KTlCu2Br3Cl (P1)

KTlCu2Br3Cl was derived from KTlCu2Cl4 (I222) by replacing 75% of the Cl by Br in an ordered pattern.

Method
Structure relaxed by r2SCAN in a DFT program. Relaxed separately: the hybrid HSE06 and PBEsol.

Computing times, on virtual CPUs of a shared AMD EPYC server
Method | k-points | One run
r2SCAN | 5×5×5 | 2.8 min on 1 CPU
PBEsol | 5×5×5 | 90 s on 1 CPU
HSE06 | 3×3×3 | 2.4 min on 1 CPU
One run is the wall time to compute the 8-atom cell from scratch, at fixed geometry with those k-points, plus any analysis of its bands, orbitals and charges, which differs between methods. Semilocal runs correct the energies, forces and stresses of HSE06 for a coarse k-mesh, and a single run's time leaves them out.

Spin-orbit coupling is left out of the properties listed below, though the crystal holds Tl. The formation energy's elemental references include the Br2 molecule. The HSE06 k-mesh is coarse, which can put its gap about 0.05 eV off.

Structure
data_KTlCu2Br3Cl
_symmetry_space_group_name_H-M 'P1'
_symmetry_Int_Tables_number 1
_cell_length_a 6.756
_cell_length_b 6.756
_cell_length_c 6.759
_cell_angle_alpha 109.94
_cell_angle_beta 108.08
_cell_angle_gamma 109.97
loop_
_atom_site_label
_atom_site_fract_x
_atom_site_fract_y
_atom_site_fract_z
Br1 0.0161 0.0963 0.5125
Br2 0.4157 0.9038 0.925
Cl1 0.9857 0.4961 0.0902
Br3 0.5964 0.5048 0.4936
K1 0.003 0.0185 0.0018
Cu1 0.8387 0.5016 0.327
Cu2 0.1597 0.5009 0.666
Tl1 0.4848 0.978 0.4839

Stability
At 0 K, r2SCAN finds no imaginary vibration at the zone centre, though HSE06 finds almost no stiffness against one strain.

Properties
Band gap (eV): r2SCAN gives 2.68, HSE06 gives 3.92, PBEsol gives 2.39
Formation energy (eV/atom): r2SCAN gives −1.023, HSE06 gives −1.015, PBEsol gives −0.857
Volume per atom (Å³): r2SCAN gives 29.83, HSE06 gives 32.30, PBEsol gives 28.66
Mean static permittivity: PBEsol gives 10.1
Bulk modulus (GPa): PBEsol gives 12
Harmonic-mean electron mass (m_e): HSE06 gives 0.684, PBEsol gives 2.754

In r2SCAN the gap is indirect; the valence edge is mainly Cu d. The machine-learned potential MACE-MPA-0 has no result, as it relaxes the crystal to another structure.